Relaxed structures: In3GaAl4Sb8

In In3GaAl4Sb8, a fraction x of the Sb atoms was replaced by As. Every composition used one cell of 16 atoms with 8 of these sites, and the atoms and the lattice relaxed.

In3GaAl4Sb8 (Pm), relaxed in PBEsol (VASP):
{"group": "Pm", "cell": {"a": 7.695, "b": 4.461, "c": 14.739, "beta": 100.15}, "sites": [["Al", "1a", 0.2469, 0, 0.7522], ["Al", "1a", 0.9992, 0, 0.9996], ["Al", "1b", 0.4997, 0.5, 0.0004], ["Al", "1b", 0.9982, 0.5, 0.4994], ["Ga", "1a", 0.7515, 0, 0.2483], ["In", "1a", 0.502, 0, 0.4996], ["In", "1b", 0.249, 0.5, 0.2465], ["In", "1b", 0.7536, 0.5, 0.7533], ["Sb", "1a", 0.0493, 0, 0.1818], ["Sb", "1a", 0.3122, 0, 0.9392], ["Sb", "1a", 0.5522, 0, 0.6916], ["Sb", "1a", 0.823, 0, 0.4335], ["Sb", "1b", 0.0722, 0.5, 0.6854], ["Sb", "1b", 0.301, 0.5, 0.4377], ["Sb", "1b", 0.5746, 0.5, 0.186], ["Sb", "1b", 0.8155, 0.5, 0.9455]]}

In3GaAl4Sb8 (Pm), relaxed in vdW-DF2 (VASP):
{"group": "Pm", "cell": {"a": 8.024, "b": 4.634, "c": 15.353, "beta": 100.16}, "sites": [["Al", "1a", 0.2471, 0, 0.7522], ["Al", "1a", 0.9994, 0, 0.9994], ["Al", "1b", 0.0003, 0.5, 0.5003], ["Al", "1b", 0.4993, 0.5, 0.9997], ["Ga", "1a", 0.7522, 0, 0.2476], ["In", "1a", 0.5026, 0, 0.5002], ["In", "1b", 0.2488, 0.5, 0.2464], ["In", "1b", 0.7541, 0.5, 0.7541], ["Sb", "1a", 0.0496, 0, 0.1798], ["Sb", "1a", 0.3112, 0, 0.9385], ["Sb", "1a", 0.5499, 0, 0.6926], ["Sb", "1a", 0.8257, 0, 0.4351], ["Sb", "1b", 0.0733, 0.5, 0.6856], ["Sb", "1b", 0.2988, 0.5, 0.4378], ["Sb", "1b", 0.5721, 0.5, 0.1842], ["Sb", "1b", 0.8156, 0.5, 0.9465]]}

In3GaAl4Sb7As (Pm), relaxed in PBEsol (VASP):
{"group": "Pm", "cell": {"a": 7.634, "b": 4.423, "c": 14.596, "beta": 100.15}, "sites": [["Al", "1a", 0.0005, 0, 0.0107], ["Al", "1a", 0.2469, 0, 0.7541], ["Al", "1b", 0.4993, 0.5, 0.0005], ["Al", "1b", 0.9989, 0.5, 0.4993], ["As", "1a", 0.049, 0, 0.1821], ["Ga", "1a", 0.7627, 0, 0.2433], ["In", "1a", 0.5026, 0, 0.4964], ["In", "1b", 0.2333, 0.5, 0.2392], ["In", "1b", 0.7563, 0.5, 0.7558], ["Sb", "1a", 0.3085, 0, 0.9422], ["Sb", "1a", 0.5522, 0, 0.6912], ["Sb", "1a", 0.8259, 0, 0.4305], ["Sb", "1b", 0.0731, 0.5, 0.6857], ["Sb", "1b", 0.2979, 0.5, 0.4331], ["Sb", "1b", 0.5743, 0.5, 0.186], ["Sb", "1b", 0.8188, 0.5, 0.95]]}

In3GaAl4Sb7As (Pm), relaxed in r2SCAN (VASP):
{"group": "Pm", "cell": {"a": 7.663, "b": 4.435, "c": 14.647, "beta": 100.1}, "sites": [["Al", "1a", 0.0003, 0, 0.0106], ["Al", "1a", 0.2468, 0, 0.7537], ["Al", "1b", 0.4994, 0.5, 0.0004], ["Al", "1b", 0.9993, 0.5, 0.4992], ["As", "1a", 0.0487, 0, 0.1814], ["Ga", "1a", 0.7632, 0, 0.2435], ["In", "1a", 0.5026, 0, 0.4966], ["In", "1b", 0.233, 0.5, 0.2397], ["In", "1b", 0.7562, 0.5, 0.7559], ["Sb", "1a", 0.3084, 0, 0.9418], ["Sb", "1a", 0.5521, 0, 0.6915], ["Sb", "1a", 0.8264, 0, 0.4308], ["Sb", "1b", 0.0731, 0.5, 0.6856], ["Sb", "1b", 0.2978, 0.5, 0.4335], ["Sb", "1b", 0.574, 0.5, 0.1856], ["Sb", "1b", 0.8189, 0.5, 0.9502]]}

In3GaAl4Sb7As (Pm), relaxed in vdW-DF2 (VASP):
{"group": "Pm", "cell": {"a": 7.956, "b": 4.594, "c": 15.186, "beta": 100.11}, "sites": [["Al", "1a", 0.0002, 0, 0.0098], ["Al", "1a", 0.2469, 0, 0.7541], ["Al", "1b", 0.0009, 0.5, 0.5001], ["Al", "1b", 0.4991, 0.5, 0.0001], ["As", "1a", 0.049, 0, 0.1793], ["Ga", "1a", 0.7629, 0, 0.243], ["In", "1a", 0.5028, 0, 0.497], ["In", "1b", 0.2334, 0.5, 0.2392], ["In", "1b", 0.7566, 0.5, 0.7565], ["Sb", "1a", 0.3085, 0, 0.9415], ["Sb", "1a", 0.5501, 0, 0.6924], ["Sb", "1a", 0.8286, 0, 0.4325], ["Sb", "1b", 0.0743, 0.5, 0.686], ["Sb", "1b", 0.2959, 0.5, 0.4335], ["Sb", "1b", 0.5724, 0.5, 0.1841], ["Sb", "1b", 0.8184, 0.5, 0.951]]}

In3GaAl4Sb3As5 (Pm), relaxed in PBEsol (VASP):
{"group": "Pm", "cell": {"a": 7.342, "b": 4.261, "c": 14.059, "beta": 100.0}, "sites": [["Al", "1a", 0.0157, 0, 0.0062], ["Al", "1a", 0.2598, 0, 0.7572], ["Al", "1b", 0.4849, 0.5, 0.9967], ["Al", "1b", 0.9977, 0.5, 0.4904], ["As", "1a", 0.0523, 0, 0.1845], ["As", "1a", 0.3126, 0, 0.9395], ["As", "1a", 0.5462, 0, 0.6884], ["As", "1a", 0.8253, 0, 0.4333], ["As", "1b", 0.3001, 0.5, 0.4388], ["Ga", "1a", 0.7647, 0, 0.2525], ["In", "1a", 0.4987, 0, 0.4976], ["In", "1b", 0.2379, 0.5, 0.2515], ["In", "1b", 0.7398, 0.5, 0.7467], ["Sb", "1b", 0.0746, 0.5, 0.6826], ["Sb", "1b", 0.5733, 0.5, 0.188], ["Sb", "1b", 0.8163, 0.5, 0.9461]]}

In3GaAl4Sb3As5 (Pm), relaxed in r2SCAN (VASP):
{"group": "Pm", "cell": {"a": 7.365, "b": 4.266, "c": 14.092, "beta": 99.96}, "sites": [["Al", "1a", 0.0155, 0, 0.0062], ["Al", "1a", 0.2595, 0, 0.7571], ["Al", "1b", 0.485, 0.5, 0.9968], ["Al", "1b", 0.9983, 0.5, 0.4906], ["As", "1a", 0.0529, 0, 0.1841], ["As", "1a", 0.3122, 0, 0.9394], ["As", "1a", 0.5449, 0, 0.6885], ["As", "1a", 0.8262, 0, 0.4335], ["As", "1b", 0.2992, 0.5, 0.4387], ["Ga", "1a", 0.766, 0, 0.2525], ["In", "1a", 0.4984, 0, 0.4975], ["In", "1b", 0.2385, 0.5, 0.2515], ["In", "1b", 0.739, 0.5, 0.7466], ["Sb", "1b", 0.0741, 0.5, 0.6827], ["Sb", "1b", 0.574, 0.5, 0.1879], ["Sb", "1b", 0.8162, 0.5, 0.9462]]}

In3GaAl4Sb3As5 (Pm), relaxed in vdW-DF2 (VASP):
{"group": "Pm", "cell": {"a": 7.646, "b": 4.418, "c": 14.623, "beta": 99.97}, "sites": [["Al", "1a", 0.0148, 0, 0.0052], ["Al", "1a", 0.2584, 0, 0.757], ["Al", "1b", 0.4861, 0.5, 0.9965], ["Al", "1b", 0.9998, 0.5, 0.4919], ["As", "1a", 0.0535, 0, 0.1818], ["As", "1a", 0.3117, 0, 0.9389], ["As", "1a", 0.543, 0, 0.6901], ["As", "1a", 0.8287, 0, 0.4345], ["As", "1b", 0.2963, 0.5, 0.4385], ["Ga", "1a", 0.7666, 0, 0.2518], ["In", "1a", 0.4982, 0, 0.4983], ["In", "1b", 0.2391, 0.5, 0.2513], ["In", "1b", 0.7401, 0.5, 0.7475], ["Sb", "1b", 0.075, 0.5, 0.6832], ["Sb", "1b", 0.5721, 0.5, 0.1865], ["Sb", "1b", 0.8167, 0.5, 0.9469]]}

In3GaAl4SbAs7 (Pm), relaxed in PBEsol (VASP):
{"group": "Pm", "cell": {"a": 7.214, "b": 4.164, "c": 13.827, "beta": 100.18}, "sites": [["Al", "1a", 0.2469, 0, 0.7505], ["Al", "1a", 0.9979, 0, 0.9881], ["Al", "1b", 0.4991, 0.5, 0.9994], ["Al", "1b", 0.9967, 0.5, 0.5], ["As", "1a", 0.3141, 0, 0.9357], ["As", "1a", 0.5494, 0, 0.6933], ["As", "1a", 0.8219, 0, 0.436], ["As", "1b", 0.0734, 0.5, 0.6846], ["As", "1b", 0.2999, 0.5, 0.4433], ["As", "1b", 0.5769, 0.5, 0.1848], ["As", "1b", 0.8128, 0.5, 0.9433], ["Ga", "1a", 0.7419, 0, 0.2523], ["In", "1a", 0.502, 0, 0.5033], ["In", "1b", 0.267, 0.5, 0.2544], ["In", "1b", 0.7527, 0.5, 0.7519], ["Sb", "1a", 0.0476, 0, 0.1792]]}

In3GaAl4SbAs7 (Pm), relaxed in r2SCAN (VASP):
{"group": "Pm", "cell": {"a": 7.227, "b": 4.166, "c": 13.846, "beta": 100.2}, "sites": [["Al", "1a", 0.2472, 0, 0.7504], ["Al", "1a", 0.9971, 0, 0.9886], ["Al", "1b", 0.499, 0.5, 0.9991], ["Al", "1b", 0.9977, 0.5, 0.4998], ["As", "1a", 0.3128, 0, 0.9355], ["As", "1a", 0.5487, 0, 0.6936], ["As", "1a", 0.8227, 0, 0.4362], ["As", "1b", 0.0736, 0.5, 0.6844], ["As", "1b", 0.2998, 0.5, 0.4435], ["As", "1b", 0.5763, 0.5, 0.1845], ["As", "1b", 0.8125, 0.5, 0.9433], ["Ga", "1a", 0.7426, 0, 0.2519], ["In", "1a", 0.5022, 0, 0.5034], ["In", "1b", 0.2668, 0.5, 0.2545], ["In", "1b", 0.7526, 0.5, 0.7519], ["Sb", "1a", 0.0483, 0, 0.1793]]}

In3GaAl4SbAs7 (Pm), relaxed in vdW-DF2 (VASP):
{"group": "Pm", "cell": {"a": 7.495, "b": 4.316, "c": 14.369, "beta": 100.13}, "sites": [["Al", "1a", 0.2472, 0, 0.7504], ["Al", "1a", 0.9967, 0, 0.9888], ["Al", "1b", 0.4978, 0.5, 0.9981], ["Al", "1b", 0.9995, 0.5, 0.5009], ["As", "1a", 0.3111, 0, 0.9348], ["As", "1a", 0.547, 0, 0.6942], ["As", "1a", 0.8256, 0, 0.4379], ["As", "1b", 0.0751, 0.5, 0.6846], ["As", "1b", 0.2987, 0.5, 0.4434], ["As", "1b", 0.5741, 0.5, 0.1829], ["As", "1b", 0.8127, 0.5, 0.9437], ["Ga", "1a", 0.7437, 0, 0.2515], ["In", "1a", 0.5027, 0, 0.504], ["In", "1b", 0.2666, 0.5, 0.2545], ["In", "1b", 0.7525, 0.5, 0.7522], ["Sb", "1a", 0.0489, 0, 0.1781]]}

In3GaAl4As8 (Pm), relaxed in HSE06 (VASP):
{"group": "Pm", "cell": {"a": 7.154, "b": 4.123, "c": 13.68, "beta": 100.07}, "sites": [["Al", "1a", 0.2473, 0, 0.7523], ["Al", "1a", 0.9991, 0, 0.9996], ["Al", "1b", 0.4996, 0.5, 0.9999], ["Al", "1b", 0.9996, 0.5, 0.4996], ["As", "1a", 0.0471, 0, 0.1798], ["As", "1a", 0.311, 0, 0.9388], ["As", "1a", 0.5496, 0, 0.693], ["As", "1a", 0.8258, 0, 0.434], ["As", "1b", 0.0747, 0.5, 0.685], ["As", "1b", 0.298, 0.5, 0.4378], ["As", "1b", 0.5746, 0.5, 0.1846], ["As", "1b", 0.816, 0.5, 0.9476], ["Ga", "1a", 0.7521, 0, 0.2478], ["In", "1a", 0.5022, 0, 0.5001], ["In", "1b", 0.2483, 0.5, 0.2458], ["In", "1b", 0.755, 0.5, 0.7543]]}

In3GaAl4As8 (Pm), relaxed in PBEsol (VASP):
{"group": "Pm", "cell": {"a": 7.137, "b": 4.13, "c": 13.661, "beta": 100.16}, "sites": [["Al", "1a", 0.2468, 0, 0.7524], ["Al", "1a", 0.999, 0, 0.9994], ["Al", "1b", 0.4994, 0.5, 0], ["Al", "1b", 0.9987, 0.5, 0.4995], ["As", "1a", 0.0467, 0, 0.18], ["As", "1a", 0.3114, 0, 0.9391], ["As", "1a", 0.5497, 0, 0.6929], ["As", "1a", 0.8258, 0, 0.4336], ["As", "1b", 0.075, 0.5, 0.6849], ["As", "1b", 0.298, 0.5, 0.4378], ["As", "1b", 0.5756, 0.5, 0.1849], ["As", "1b", 0.8162, 0.5, 0.9478], ["Ga", "1a", 0.7519, 0, 0.248], ["In", "1a", 0.5022, 0, 0.4999], ["In", "1b", 0.2485, 0.5, 0.2457], ["In", "1b", 0.755, 0.5, 0.7543]]}

In3GaAl4As8 (Pm), relaxed in r2SCAN (VASP):
{"group": "Pm", "cell": {"a": 7.149, "b": 4.13, "c": 13.679, "beta": 100.15}, "sites": [["Al", "1a", 0.2468, 0, 0.7523], ["Al", "1a", 0.9986, 0, 0.9995], ["Al", "1b", 0.4995, 0.5, 0], ["Al", "1b", 0.9995, 0.5, 0.4995], ["As", "1a", 0.0467, 0, 0.1796], ["As", "1a", 0.3108, 0, 0.9389], ["As", "1a", 0.5488, 0, 0.6931], ["As", "1a", 0.8265, 0, 0.4339], ["As", "1b", 0.075, 0.5, 0.6848], ["As", "1b", 0.2976, 0.5, 0.4379], ["As", "1b", 0.5755, 0.5, 0.1846], ["As", "1b", 0.816, 0.5, 0.9479], ["Ga", "1a", 0.7526, 0, 0.2479], ["In", "1a", 0.5024, 0, 0.5], ["In", "1b", 0.2486, 0.5, 0.2457], ["In", "1b", 0.7548, 0.5, 0.7543]]}

In3GaAl4As8 (Pm), relaxed in vdW-DF2 (VASP):
{"group": "Pm", "cell": {"a": 7.42, "b": 4.276, "c": 14.19, "beta": 100.13}, "sites": [["Al", "1a", 0.2472, 0, 0.7524], ["Al", "1a", 0.9987, 0, 0.9994], ["Al", "1b", 0.0012, 0.5, 0.5006], ["Al", "1b", 0.4988, 0.5, 0.9991], ["As", "1a", 0.047, 0, 0.178], ["As", "1a", 0.31, 0, 0.9382], ["As", "1a", 0.5473, 0, 0.6938], ["As", "1a", 0.8292, 0, 0.4354], ["As", "1b", 0.0764, 0.5, 0.6851], ["As", "1b", 0.2961, 0.5, 0.4381], ["As", "1b", 0.5728, 0.5, 0.1828], ["As", "1b", 0.8161, 0.5, 0.9486], ["Ga", "1a", 0.7523, 0, 0.2472], ["In", "1a", 0.5033, 0, 0.5006], ["In", "1b", 0.2482, 0.5, 0.2458], ["In", "1b", 0.7554, 0.5, 0.7549]]}
